Cubic Pu4Sb3P from first principles

Pu4Sb3P was modelled from PuSb (Fm-3m) by replacing 25% of the Sb by P in an ordered pattern.

Our DFT code relaxed the cell in PBEsol, with our DFT code's soft PAW datasets, plane waves to 420 eV, Gaussian smearing of 0.1 eV. That geometry also served for the hybrid HSE06 (our DFT code).

Computing times, on virtual CPUs of a shared AMD EPYC server
Method | k-points | One run
PBEsol (our DFT code) | 7×7×7 | 1.9 min on 1 CPU
r2SCAN (VASP) | 7×7×7 | not given
MGGAC (VASP) | 7×7×7 | not given
HSE06 (our DFT code) | 6×6×6 | 3.1 min on 16 CPUs
HSE12s (our DFT code) | 6×6×6 | 2.9 min on 16 CPUs
One run is the wall time to compute the 8-atom cell from scratch, at fixed geometry with those k-points, plus any analysis of its bands, orbitals and charges, which differs between methods.

The formation energy's elemental references include orthorhombic P. In compounds of U, Np and Pu the orbital moment opposes the spin and is usually the larger, so a spin moment doesn't compare with a measured moment. Several 5f metals to which DFT gives moments, such as δ-Pu and UAl2, really have no magnetic order. Spin-orbit coupling is left out of the properties listed below, though it is strong in a 5f shell. Energies that count from Pu use its fcc form with parallel spins, and not the stable α phase. PBEsol: Without a Hubbard U, the 5f levels lie too near the Fermi level, and PBEsol's volumes for magnetic 5f compounds are typically 4 to 5% below the measured ones. HSE06: A partly filled 5f shell can settle in one of several states, which need not be the lowest, nor the same in every cell. HSE06 tends to make a metal's bands too wide and its moments too large, so a GGA is often nearer to measurement. Bulk Pu4Sb3P was computed with parallel spins. At its relaxed geometry under PBEsol, the lower of two antiparallel starts ends about 35 meV per magnetic atom higher, and no other order was tried.

The crystal is cubic (Pm-3m). Its primitive cell in fractional coordinates:
a, b, c = 6.033, 6.033, 6.033 Å; α, β, γ = 90°, 90°, 90°
P 0.5 0.5 0.5
Sb 0.5 0 0
Sb 0 0.5 0
Sb 0 0 0.5
Pu 0 0 0
Pu 0 0.5 0.5
Pu 0.5 0 0.5
Pu 0.5 0.5 0

Property | Method and value
Formation energy (eV/atom) | PBEsol gives −0.768
Spin moment per atom (μB) | PBEsol gives 2.50, HSE06 gives 2.50
Volume per atom (Å³) | PBEsol gives 27.45
Bulk modulus (GPa) | PBEsol gives 68

It has no band gap in PBEsol, and the states at the Fermi level are mainly Pu f. It has none in HSE06 or HSE12s either. r2SCAN in the program VASP disagrees on the formation energy, giving −1.114 eV/atom.

At 0 K, the machine-learned potential PET-OMat-S finds no imaginary vibration in a supercell of 64 atoms. Its PBEsol energy of mixing from PuSb and PuP in the Fm-3m structure is +97 meV/atom.